Relaxed structures: Sc7Si2Te2

In Sc7Si2Te2, one Te atom in 6 (7-fold site) was replaced by P or Br. All runs used one cell of 33 atoms, in which the atoms and the lattice relaxed.

Sc7Si2Te2 (Imm2), relaxed in r2SCAN+rVV10:
{"group": "Imm2", "cell": {"a": 3.984, "b": 13.779, "c": 8.786}, "sites": [["Sc", "2a", 0, 0, 0.0001], ["Sc", "4d", 0, 0.1313, 0.5972], ["Sc", "4d", 0, 0.3152, 0.3838], ["Sc", "4d", 0, 0.3486, 0.7557], ["Si", "4d", 0, 0.2331, 0.0757], ["Te", "2a", 0, 0, 0.3398], ["Te", "2b", 0, 0.5, 0.2397]]}

Sc7Si2Te2 (Imm2), relaxed in HISS:
{"group": "Imm2", "cell": {"a": 3.967, "b": 13.788, "c": 8.838}, "sites": [["Sc", "2b", 0, 0.5, 0.0022], ["Sc", "4d", 0, 0.1518, 0.7516], ["Sc", "4d", 0, 0.184, 0.3856], ["Sc", "4d", 0, 0.3688, 0.5976], ["Si", "4d", 0, 0.2661, 0.0761], ["Te", "2a", 0, 0, 0.238], ["Te", "2b", 0, 0.5, 0.342]]}

P substituting for Te (7-fold site) in Sc7Si2Te2 (Imm2), 1 in 6, relaxed in r2SCAN:
{"group": "Imm2", "cell": {"a": 11.965, "b": 13.628, "c": 8.793}, "sites": [["P", "2b", 0, 0.5, 0.3314], ["Sc", "2b", 0, 0.5, 0.654], ["Sc", "4c", 0.1709, 0, 0.1659], ["Sc", "4d", 0, 0.1517, 0.9094], ["Sc", "4d", 0, 0.1861, 0.2817], ["Sc", "4d", 0, 0.3741, 0.0851], ["Sc", "8e", 0.1554, 0.3596, 0.4114], ["Sc", "8e", 0.1665, 0.1314, 0.5666], ["Sc", "8e", 0.1698, 0.3135, 0.7846], ["Si", "4d", 0, 0.2673, 0.597], ["Si", "8e", 0.1672, 0.2309, 0.0868], ["Te", "2a", 0, 0, 0.4247], ["Te", "4c", 0.1639, 0.5, 0.9265], ["Te", "4c", 0.1665, 0, 0.8246]]}

P substituting for Te (7-fold site) in Sc7Si2Te2 (Imm2), 1 in 6, relaxed in PBEsol:
{"group": "Imm2", "cell": {"a": 11.871, "b": 13.472, "c": 8.663}, "sites": [["P", "2a", 0, 0, 0.9993], ["Sc", "2a", 0, 0, 0.3212], ["Sc", "4c", 0.1703, 0.5, 0.8341], ["Sc", "4d", 0, 0.126, 0.7518], ["Sc", "4d", 0, 0.3138, 0.9494], ["Sc", "4d", 0, 0.349, 0.574], ["Sc", "8e", 0.156, 0.1398, 0.0757], ["Sc", "8e", 0.1668, 0.3684, 0.2334], ["Sc", "8e", 0.1691, 0.1869, 0.4521], ["Si", "4d", 0, 0.2315, 0.2617], ["Si", "8e", 0.1673, 0.2707, 0.7535], ["Te", "2b", 0, 0.5, 0.0929], ["Te", "4c", 0.1637, 0, 0.594], ["Te", "4c", 0.166, 0.5, 0.4927]]}

P substituting for Te (7-fold site) in Sc7Si2Te2 (Imm2), 1 in 6, relaxed in r2SCAN+rVV10:
{"group": "Imm2", "cell": {"a": 11.941, "b": 13.583, "c": 8.761}, "sites": [["P", "2a", 0, 0, 0.9979], ["Sc", "2a", 0, 0, 0.3212], ["Sc", "4c", 0.1708, 0.5, 0.8332], ["Sc", "4d", 0, 0.126, 0.7515], ["Sc", "4d", 0, 0.3141, 0.9485], ["Sc", "4d", 0, 0.3485, 0.5756], ["Sc", "8e", 0.1557, 0.1404, 0.0773], ["Sc", "8e", 0.1666, 0.3687, 0.2333], ["Sc", "8e", 0.1695, 0.1865, 0.4514], ["Si", "4d", 0, 0.2326, 0.2631], ["Si", "8e", 0.1673, 0.2693, 0.7536], ["Te", "2b", 0, 0.5, 0.0921], ["Te", "4c", 0.1639, 0, 0.5937], ["Te", "4c", 0.1664, 0.5, 0.4916]]}

P substituting for Te (7-fold site) in Sc7Si2Te2 (Imm2), 1 in 6, relaxed in HSE06:
{"group": "Imm2", "cell": {"a": 11.911, "b": 13.597, "c": 8.806}, "sites": [["P", "2a", 0, 0, 0.9978], ["Sc", "2a", 0, 0, 0.3209], ["Sc", "4c", 0.1732, 0.5, 0.8323], ["Sc", "4d", 0, 0.1265, 0.7526], ["Sc", "4d", 0, 0.3154, 0.9464], ["Sc", "4d", 0, 0.348, 0.5766], ["Sc", "8e", 0.1545, 0.1407, 0.0799], ["Sc", "8e", 0.1669, 0.3692, 0.2329], ["Sc", "8e", 0.1699, 0.1857, 0.4498], ["Si", "4d", 0, 0.234, 0.2645], ["Si", "8e", 0.1674, 0.2694, 0.7516], ["Te", "2b", 0, 0.5, 0.0945], ["Te", "4c", 0.1635, 0, 0.596], ["Te", "4c", 0.167, 0.5, 0.4903]]}

P substituting for Te (7-fold site) in Sc7Si2Te2 (Imm2), 1 in 6, relaxed in HISS:
{"group": "Imm2", "cell": {"a": 11.879, "b": 13.591, "c": 8.818}, "sites": [["P", "2a", 0, 0, 0.9976], ["Sc", "2a", 0, 0, 0.3202], ["Sc", "4c", 0.1742, 0.5, 0.8314], ["Sc", "4d", 0, 0.1269, 0.7531], ["Sc", "4d", 0, 0.3162, 0.9458], ["Sc", "4d", 0, 0.3479, 0.5768], ["Sc", "8e", 0.1536, 0.1412, 0.0809], ["Sc", "8e", 0.1671, 0.3693, 0.2325], ["Sc", "8e", 0.1702, 0.1853, 0.4496], ["Si", "4d", 0, 0.2346, 0.2661], ["Si", "8e", 0.1676, 0.2696, 0.7508], ["Te", "2b", 0, 0.5, 0.0959], ["Te", "4c", 0.1632, 0, 0.5967], ["Te", "4c", 0.1677, 0.5, 0.4894]]}

Br substituting for Te (7-fold site) in Sc7Si2Te2 (Imm2), 1 in 6, relaxed in r2SCAN:
{"group": "Imm2", "cell": {"a": 11.896, "b": 13.919, "c": 8.769}, "sites": [["Br", "2b", 0, 0.5, 0.3242], ["Sc", "2b", 0, 0.5, 0.6662], ["Sc", "4c", 0.1706, 0, 0.1666], ["Sc", "4d", 0, 0.1511, 0.9107], ["Sc", "4d", 0, 0.1837, 0.2819], ["Sc", "4d", 0, 0.3679, 0.0769], ["Sc", "8e", 0.1646, 0.3164, 0.7822], ["Sc", "8e", 0.1656, 0.3444, 0.4086], ["Sc", "8e", 0.1672, 0.1313, 0.5708], ["Si", "4d", 0, 0.2652, 0.5873], ["Si", "8e", 0.1671, 0.2338, 0.0901], ["Te", "2a", 0, 0, 0.427], ["Te", "4c", 0.1641, 0.5, 0.9305], ["Te", "4c", 0.1709, 0, 0.8278]]}

Br substituting for Te (7-fold site) in Sc7Si2Te2 (Imm2), 1 in 6, relaxed in PBEsol:
{"group": "Imm2", "cell": {"a": 11.803, "b": 13.723, "c": 8.646}, "sites": [["Br", "2b", 0, 0.5, 0.3257], ["Sc", "2b", 0, 0.5, 0.6658], ["Sc", "4c", 0.17, 0, 0.1679], ["Sc", "4d", 0, 0.1502, 0.9086], ["Sc", "4d", 0, 0.1837, 0.2827], ["Sc", "4d", 0, 0.3683, 0.0772], ["Sc", "8e", 0.165, 0.3469, 0.4075], ["Sc", "8e", 0.1651, 0.3162, 0.7832], ["Sc", "8e", 0.1674, 0.1317, 0.5703], ["Si", "4d", 0, 0.2669, 0.5875], ["Si", "8e", 0.1669, 0.2319, 0.0892], ["Te", "2a", 0, 0, 0.4289], ["Te", "4c", 0.1639, 0.5, 0.9314], ["Te", "4c", 0.1701, 0, 0.8281]]}

Br substituting for Te (7-fold site) in Sc7Si2Te2 (Imm2), 1 in 6, relaxed in r2SCAN+rVV10:
{"group": "Imm2", "cell": {"a": 11.864, "b": 13.869, "c": 8.736}, "sites": [["Br", "2a", 0, 0, 0.9917], ["Sc", "2a", 0, 0, 0.333], ["Sc", "4c", 0.1704, 0.5, 0.8338], ["Sc", "4d", 0, 0.1316, 0.7439], ["Sc", "4d", 0, 0.3164, 0.9486], ["Sc", "4d", 0, 0.349, 0.5763], ["Sc", "8e", 0.1648, 0.1835, 0.4489], ["Sc", "8e", 0.1653, 0.155, 0.0745], ["Sc", "8e", 0.1673, 0.369, 0.2376], ["Si", "4d", 0, 0.2346, 0.2541], ["Si", "8e", 0.1671, 0.2665, 0.7563], ["Te", "2b", 0, 0.5, 0.0945], ["Te", "4c", 0.1641, 0, 0.5978], ["Te", "4c", 0.1709, 0.5, 0.4949]]}

Br substituting for Te (7-fold site) in Sc7Si2Te2 (Imm2), 1 in 6, relaxed in HSE06:
{"group": "Imm2", "cell": {"a": 11.829, "b": 13.933, "c": 8.766}, "sites": [["Br", "2a", 0, 0, 0.9911], ["Sc", "2a", 0, 0, 0.3327], ["Sc", "4c", 0.1744, 0.5, 0.8328], ["Sc", "4d", 0, 0.133, 0.7457], ["Sc", "4d", 0, 0.3174, 0.9471], ["Sc", "4d", 0, 0.3489, 0.5768], ["Sc", "8e", 0.1639, 0.157, 0.0762], ["Sc", "8e", 0.1642, 0.1829, 0.4476], ["Sc", "8e", 0.1677, 0.3695, 0.2376], ["Si", "4d", 0, 0.2379, 0.255], ["Si", "8e", 0.1675, 0.2665, 0.755], ["Te", "2b", 0, 0.5, 0.0955], ["Te", "4c", 0.1632, 0, 0.5998], ["Te", "4c", 0.1725, 0.5, 0.4942]]}

Br substituting for Te (7-fold site) in Sc7Si2Te2 (Imm2), 1 in 6, relaxed in HISS:
{"group": "Imm2", "cell": {"a": 11.794, "b": 13.981, "c": 8.75}, "sites": [["Br", "2a", 0, 0, 0.9928], ["Sc", "2a", 0, 0, 0.3316], ["Sc", "4c", 0.1791, 0.5, 0.832], ["Sc", "4d", 0, 0.1338, 0.7473], ["Sc", "4d", 0, 0.3181, 0.9471], ["Sc", "4d", 0, 0.3478, 0.575], ["Sc", "8e", 0.1628, 0.1585, 0.0764], ["Sc", "8e", 0.1639, 0.1825, 0.4472], ["Sc", "8e", 0.1681, 0.3703, 0.2375], ["Si", "4d", 0, 0.2409, 0.2565], ["Si", "8e", 0.1677, 0.2665, 0.7543], ["Te", "2b", 0, 0.5, 0.0952], ["Te", "4c", 0.1624, 0, 0.6007], ["Te", "4c", 0.1739, 0.5, 0.4944]]}
